Relaxed structures: YRh2Zn3

In YRh2Zn3, every Rh atom was replaced by Ru, Pd or Ir. Each began in the structure of YRh2Zn3, and the atoms and the lattice relaxed within its symmetry.

YRh2Zn3 (P6/mmm), relaxed in PBEsol (our DFT code):
{"group": "P6/mmm", "cell": {"a": 5.205, "c": 4.14}, "sites": [["Rh", "2c", "1/3", "2/3", 0], ["Y", "1a", 0, 0, 0], ["Zn", "3g", 0, 0.5, 0.5]]}

YRh2Zn3 (P6/mmm), relaxed in r2SCAN+rVV10 (our DFT code):
{"group": "P6/mmm", "cell": {"a": 5.222, "c": 4.142}, "sites": [["Rh", "2c", "1/3", "2/3", 0], ["Y", "1a", 0, 0, 0], ["Zn", "3g", 0, 0.5, 0.5]]}

YRh2Zn3 (P6/mmm), relaxed in HSE06 (our DFT code):
{"group": "P6/mmm", "cell": {"a": 5.288, "c": 4.149}, "sites": [["Rh", "2c", "1/3", "2/3", 0], ["Y", "1a", 0, 0, 0], ["Zn", "3g", 0, 0.5, 0.5]]}

YRh2Zn3 (P6/mmm), relaxed in HSE12s+SOC (our DFT code):
{"group": "P6/mmm", "cell": {"a": 5.291, "c": 4.147}, "sites": [["Rh", "2c", "1/3", "2/3", 0], ["Y", "1a", 0, 0, 0], ["Zn", "3g", 0, 0.5, 0.5]]}

YRh2Zn3 (P6/mmm), relaxed in vdW-DF-cx (SIESTA):
{"group": "P6/mmm", "cell": {"a": 5.187, "c": 4.196}, "sites": [["Rh", "2c", "1/3", "2/3", 0], ["Y", "1a", 0, 0, 0], ["Zn", "3g", 0, 0.5, 0.5]]}

YRu2Zn3 (P6/mmm), relaxed in PBEsol (our DFT code):
{"group": "P6/mmm", "cell": {"a": 5.116, "c": 4.25}, "sites": [["Ru", "2c", "1/3", "2/3", 0], ["Y", "1a", 0, 0, 0], ["Zn", "3g", 0, 0.5, 0.5]]}

YRu2Zn3 (P6/mmm), relaxed in r2SCAN+rVV10 (our DFT code):
{"group": "P6/mmm", "cell": {"a": 5.138, "c": 4.249}, "sites": [["Ru", "2c", "1/3", "2/3", 0], ["Y", "1a", 0, 0, 0], ["Zn", "3g", 0, 0.5, 0.5]]}

YRu2Zn3 (P6/mmm), relaxed in HSE06 (our DFT code):
{"group": "P6/mmm", "cell": {"a": 5.179, "c": 4.27}, "sites": [["Ru", "2c", "1/3", "2/3", 0], ["Y", "1a", 0, 0, 0], ["Zn", "3g", 0, 0.5, 0.5]]}

YRu2Zn3 (P6/mmm), relaxed in HSE12s+SOC (our DFT code):
{"group": "P6/mmm", "cell": {"a": 5.187, "c": 4.266}, "sites": [["Ru", "2c", "1/3", "2/3", 0], ["Y", "1a", 0, 0, 0], ["Zn", "3g", 0, 0.5, 0.5]]}

YRu2Zn3 (P6/mmm), relaxed in vdW-DF-cx (SIESTA):
{"group": "P6/mmm", "cell": {"a": 5.122, "c": 4.274}, "sites": [["Ru", "2c", "1/3", "2/3", 0], ["Y", "1a", 0, 0, 0], ["Zn", "3g", 0, 0.5, 0.5]]}

YPd2Zn3 (P6/mmm), relaxed in PBEsol (our DFT code):
{"group": "P6/mmm", "cell": {"a": 5.184, "c": 4.272}, "sites": [["Pd", "2c", "1/3", "2/3", 0], ["Y", "1a", 0, 0, 0], ["Zn", "3g", 0, 0.5, 0.5]]}

YPd2Zn3 (P6/mmm), relaxed in r2SCAN+rVV10 (our DFT code):
{"group": "P6/mmm", "cell": {"a": 5.198, "c": 4.282}, "sites": [["Pd", "2c", "1/3", "2/3", 0], ["Y", "1a", 0, 0, 0], ["Zn", "3g", 0, 0.5, 0.5]]}

YPd2Zn3 (P6/mmm), relaxed in HSE06 (our DFT code):
{"group": "P6/mmm", "cell": {"a": 5.261, "c": 4.324}, "sites": [["Pd", "2c", "1/3", "2/3", 0], ["Y", "1a", 0, 0, 0], ["Zn", "3g", 0, 0.5, 0.5]]}

YPd2Zn3 (P6/mmm), relaxed in HSE12s+SOC (our DFT code):
{"group": "P6/mmm", "cell": {"a": 5.273, "c": 4.321}, "sites": [["Pd", "2c", "1/3", "2/3", 0], ["Y", "1a", 0, 0, 0], ["Zn", "3g", 0, 0.5, 0.5]]}

YPd2Zn3 (P6/mmm), relaxed in vdW-DF-cx (SIESTA):
{"group": "P6/mmm", "cell": {"a": 5.166, "c": 4.322}, "sites": [["Pd", "2c", "1/3", "2/3", 0], ["Y", "1a", 0, 0, 0], ["Zn", "3g", 0, 0.5, 0.5]]}

YIr2Zn3 (P6/mmm), relaxed in PBEsol (our DFT code):
{"group": "P6/mmm", "cell": {"a": 5.216, "c": 4.168}, "sites": [["Ir", "2c", "1/3", "2/3", 0], ["Y", "1a", 0, 0, 0], ["Zn", "3g", 0, 0.5, 0.5]]}

YIr2Zn3 (P6/mmm), relaxed in r2SCAN+rVV10 (our DFT code):
{"group": "P6/mmm", "cell": {"a": 5.239, "c": 4.159}, "sites": [["Ir", "2c", "1/3", "2/3", 0], ["Y", "1a", 0, 0, 0], ["Zn", "3g", 0, 0.5, 0.5]]}

YIr2Zn3 (P6/mmm), relaxed in HSE06 (our DFT code):
{"group": "P6/mmm", "cell": {"a": 5.301, "c": 4.163}, "sites": [["Ir", "2c", "1/3", "2/3", 0], ["Y", "1a", 0, 0, 0], ["Zn", "3g", 0, 0.5, 0.5]]}

YIr2Zn3 (P6/mmm), relaxed in HSE12s+SOC (our DFT code):
{"group": "P6/mmm", "cell": {"a": 5.292, "c": 4.179}, "sites": [["Ir", "2c", "1/3", "2/3", 0], ["Y", "1a", 0, 0, 0], ["Zn", "3g", 0, 0.5, 0.5]]}

YIr2Zn3 (P6/mmm), relaxed in vdW-DF-cx (SIESTA):
{"group": "P6/mmm", "cell": {"a": 5.194, "c": 4.229}, "sites": [["Ir", "2c", "1/3", "2/3", 0], ["Y", "1a", 0, 0, 0], ["Zn", "3g", 0, 0.5, 0.5]]}
